Relaxed structures: Pt2Ni12Ge7

In Pt2Ni12Ge7, one Ge atom in 14 (site 1 of 3) was replaced by Si, Ga or In. All runs used one cell of 42 atoms, in which the atoms and the lattice relaxed.

Pt2Ni12Ge7 (P-6), relaxed in r2SCAN:
{"group": "P-6", "cell": {"a": 10.064, "c": 2.93}, "sites": [["Ge", "1e", "2/3", "1/3", 0], ["Ge", "3j", 0.087, 0.4629, 0], ["Ge", "3k", 0.2466, 0.2042, 0.5], ["Ni", "3j", 0.1188, 0.7079, 0], ["Ni", "3j", 0.4086, 0.1645, 0], ["Ni", "3k", 0.0478, 0.2574, 0.5], ["Ni", "3k", 0.5148, 0.414, 0.5], ["Pt", "1a", 0, 0, 0], ["Pt", "1d", "1/3", "2/3", 0.5]]}

Pt2Ni12Ge7 (P-6), relaxed in PBEsol:
{"group": "P-6", "cell": {"a": 10.136, "c": 2.849}, "sites": [["Ge", "1e", "2/3", "1/3", 0], ["Ge", "3j", 0.0868, 0.4635, 0], ["Ge", "3k", 0.247, 0.2035, 0.5], ["Ni", "3j", 0.1208, 0.7085, 0], ["Ni", "3j", 0.4104, 0.1627, 0], ["Ni", "3k", 0.0484, 0.2559, 0.5], ["Ni", "3k", 0.5121, 0.4116, 0.5], ["Pt", "1a", 0, 0, 0], ["Pt", "1d", "1/3", "2/3", 0.5]]}

Pt2Ni12Ge7 (P-6), relaxed in r2SCAN+SOC:
{"group": "P-6", "cell": {"a": 10.06, "c": 2.931}, "sites": [["Ge", "1e", "2/3", "1/3", 0], ["Ge", "3j", 0.087, 0.4628, 0], ["Ge", "3k", 0.2467, 0.2043, 0.5], ["Ni", "3j", 0.1189, 0.7079, 0], ["Ni", "3j", 0.4085, 0.1647, 0], ["Ni", "3k", 0.0477, 0.2572, 0.5], ["Ni", "3k", 0.515, 0.4142, 0.5], ["Pt", "1a", 0, 0, 0], ["Pt", "1d", "1/3", "2/3", 0.5]]}

Si substituting for Ge (site 1 of 3) in Pt2Ni12Ge7 (P-6), 1 in 14, relaxed in r2SCAN:
{"group": "P-6", "cell": {"a": 10.043, "c": 5.856}, "sites": [["Ge", "1f", "2/3", "1/3", 0.5], ["Ge", "3j", 0.0865, 0.4627, 0], ["Ge", "3k", 0.0861, 0.4626, 0.5], ["Ge", "6l", 0.2472, 0.2044, 0.2488], ["Ni", "3j", 0.119, 0.7077, 0], ["Ni", "3j", 0.4131, 0.1671, 0], ["Ni", "3k", 0.1177, 0.7072, 0.5], ["Ni", "3k", 0.4082, 0.1645, 0.5], ["Ni", "6l", 0.0475, 0.2574, 0.2492], ["Ni", "6l", 0.5178, 0.4119, 0.2448], ["Pt", "1a", 0, 0, 0], ["Pt", "1b", 0, 0, 0.5], ["Pt", "2h", "1/3", "2/3", 0.2505], ["Si", "1e", "2/3", "1/3", 0]]}

Si substituting for Ge (site 1 of 3) in Pt2Ni12Ge7 (P-6), 1 in 14, relaxed in PBEsol:
{"group": "P-6", "cell": {"a": 10.118, "c": 5.692}, "sites": [["Ge", "1f", "2/3", "1/3", 0.5], ["Ge", "3j", 0.0863, 0.623, 0], ["Ge", "3k", 0.0861, 0.6227, 0.5], ["Ge", "6l", 0.2475, 0.0438, 0.2491], ["Ni", "3j", 0.1207, 0.4125, 0], ["Ni", "3j", 0.4146, 0.2493, 0], ["Ni", "3k", 0.1199, 0.4119, 0.5], ["Ni", "3k", 0.4101, 0.2475, 0.5], ["Ni", "6l", 0.0481, 0.7922, 0.2493], ["Ni", "6l", 0.5147, 0.1049, 0.2458], ["Pt", "1a", 0, 0, 0], ["Pt", "1b", 0, 0, 0.5], ["Pt", "2h", "1/3", "2/3", 0.2503], ["Si", "1e", "2/3", "1/3", 0]]}

Si substituting for Ge (site 1 of 3) in Pt2Ni12Ge7 (P-6), 1 in 14, relaxed in r2SCAN+SOC:
{"group": "P-6", "cell": {"a": 10.04, "c": 5.857}, "sites": [["Ge", "1f", "2/3", "1/3", 0.5], ["Ge", "3j", 0.0865, 0.4626, 0], ["Ge", "3k", 0.0861, 0.4625, 0.5], ["Ge", "6l", 0.2472, 0.2045, 0.2488], ["Ni", "3j", 0.1191, 0.7076, 0], ["Ni", "3j", 0.413, 0.1673, 0], ["Ni", "3k", 0.1178, 0.7072, 0.5], ["Ni", "3k", 0.4081, 0.1647, 0.5], ["Ni", "6l", 0.0473, 0.2572, 0.2492], ["Ni", "6l", 0.518, 0.412, 0.2448], ["Pt", "1a", 0, 0, 0], ["Pt", "1b", 0, 0, 0.5], ["Pt", "2h", "1/3", "2/3", 0.2505], ["Si", "1e", "2/3", "1/3", 0]]}

Ga substituting for Ge (site 1 of 3) in Pt2Ni12Ge7 (P-6), 1 in 14, relaxed in r2SCAN:
{"group": "P-6", "cell": {"a": 10.103, "c": 5.804}, "sites": [["Ga", "1e", "2/3", "1/3", 0], ["Ge", "1f", "2/3", "1/3", 0.5], ["Ge", "3j", 0.086, 0.6237, 0], ["Ge", "3k", 0.0867, 0.6234, 0.5], ["Ge", "6l", 0.2469, 0.0424, 0.2504], ["Ni", "3j", 0.1199, 0.4115, 0], ["Ni", "3j", 0.4061, 0.243, 0], ["Ni", "3k", 0.1203, 0.4116, 0.5], ["Ni", "3k", 0.4094, 0.2448, 0.5], ["Ni", "6l", 0.048, 0.7911, 0.2514], ["Ni", "6l", 0.5137, 0.0995, 0.2496], ["Pt", "1a", 0, 0, 0], ["Pt", "1b", 0, 0, 0.5], ["Pt", "2h", "1/3", "2/3", 0.2498]]}

Ga substituting for Ge (site 1 of 3) in Pt2Ni12Ge7 (P-6), 1 in 14, relaxed in PBEsol:
{"group": "P-6", "cell": {"a": 10.176, "c": 5.643}, "sites": [["Ga", "1e", "2/3", "1/3", 0], ["Ge", "1f", "2/3", "1/3", 0.5], ["Ge", "3j", 0.0859, 0.463, 0], ["Ge", "3k", 0.0865, 0.4638, 0.5], ["Ge", "6l", 0.2473, 0.2038, 0.2503], ["Ni", "3j", 0.1218, 0.7088, 0], ["Ni", "3j", 0.4081, 0.1612, 0], ["Ni", "3k", 0.122, 0.7091, 0.5], ["Ni", "3k", 0.411, 0.1625, 0.5], ["Ni", "6l", 0.0488, 0.2554, 0.2511], ["Ni", "6l", 0.5109, 0.4117, 0.2501], ["Pt", "1a", 0, 0, 0], ["Pt", "1b", 0, 0, 0.5], ["Pt", "2h", "1/3", "2/3", 0.2499]]}

Ga substituting for Ge (site 1 of 3) in Pt2Ni12Ge7 (P-6), 1 in 14, relaxed in r2SCAN+SOC:
{"group": "P-6", "cell": {"a": 10.102, "c": 5.803}, "sites": [["Ga", "1e", "2/3", "1/3", 0], ["Ge", "1f", "2/3", "1/3", 0.5], ["Ge", "3j", 0.086, 0.6237, 0], ["Ge", "3k", 0.0866, 0.6235, 0.5], ["Ge", "6l", 0.247, 0.0423, 0.2504], ["Ni", "3j", 0.1201, 0.4118, 0], ["Ni", "3j", 0.406, 0.2429, 0], ["Ni", "3k", 0.1205, 0.4119, 0.5], ["Ni", "3k", 0.4093, 0.2447, 0.5], ["Ni", "6l", 0.0479, 0.7912, 0.2514], ["Ni", "6l", 0.5138, 0.0995, 0.2497], ["Pt", "1a", 0, 0, 0], ["Pt", "1b", 0, 0, 0.5], ["Pt", "2h", "1/3", "2/3", 0.2498]]}

In substituting for Ge (site 1 of 3) in Pt2Ni12Ge7 (P-6), 1 in 14, relaxed in r2SCAN:
{"group": "P-6", "cell": {"a": 10.129, "c": 5.86}, "sites": [["Ge", "1f", "2/3", "1/3", 0.5], ["Ge", "3j", 0.0872, 0.6246, 0], ["Ge", "3k", 0.089, 0.6248, 0.5], ["Ge", "6l", 0.2452, 0.0409, 0.2541], ["In", "1e", "2/3", "1/3", 0], ["Ni", "3j", 0.119, 0.4101, 0], ["Ni", "3j", 0.3927, 0.2366, 0], ["Ni", "3k", 0.1222, 0.4126, 0.5], ["Ni", "3k", 0.4097, 0.2449, 0.5], ["Ni", "6l", 0.0487, 0.7911, 0.2552], ["Ni", "6l", 0.5089, 0.0912, 0.2577], ["Pt", "1a", 0, 0, 0], ["Pt", "1b", 0, 0, 0.5], ["Pt", "2h", "1/3", "2/3", 0.2485]]}

In substituting for Ge (site 1 of 3) in Pt2Ni12Ge7 (P-6), 1 in 14, relaxed in PBEsol:
{"group": "P-6", "cell": {"a": 10.221, "c": 5.667}, "sites": [["Ge", "1f", "2/3", "1/3", 0.5], ["Ge", "3j", 0.0873, 0.6236, 0], ["Ge", "3k", 0.0883, 0.6241, 0.5], ["Ge", "6l", 0.2459, 0.0425, 0.2526], ["In", "1e", "2/3", "1/3", 0], ["Ni", "3j", 0.1219, 0.4124, 0], ["Ni", "3j", 0.3965, 0.2426, 0], ["Ni", "3k", 0.1239, 0.4138, 0.5], ["Ni", "3k", 0.4115, 0.2489, 0.5], ["Ni", "6l", 0.0497, 0.7942, 0.2543], ["Ni", "6l", 0.5059, 0.0914, 0.2566], ["Pt", "1a", 0, 0, 0], ["Pt", "1b", 0, 0, 0.5], ["Pt", "2h", "1/3", "2/3", 0.2492]]}

In substituting for Ge (site 1 of 3) in Pt2Ni12Ge7 (P-6), 1 in 14, relaxed in r2SCAN+SOC:
{"group": "P-6", "cell": {"a": 10.125, "c": 5.862}, "sites": [["Ge", "1f", "2/3", "1/3", 0.5], ["Ge", "3j", 0.0873, 0.6245, 0], ["Ge", "3k", 0.089, 0.6248, 0.5], ["Ge", "6l", 0.2451, 0.0408, 0.2541], ["In", "1e", "2/3", "1/3", 0], ["Ni", "3j", 0.1191, 0.4102, 0], ["Ni", "3j", 0.3926, 0.2364, 0], ["Ni", "3k", 0.1224, 0.4128, 0.5], ["Ni", "3k", 0.4096, 0.2448, 0.5], ["Ni", "6l", 0.0487, 0.7911, 0.2551], ["Ni", "6l", 0.509, 0.0912, 0.2576], ["Pt", "1a", 0, 0, 0], ["Pt", "1b", 0, 0, 0.5], ["Pt", "2h", "1/3", "2/3", 0.2483]]}
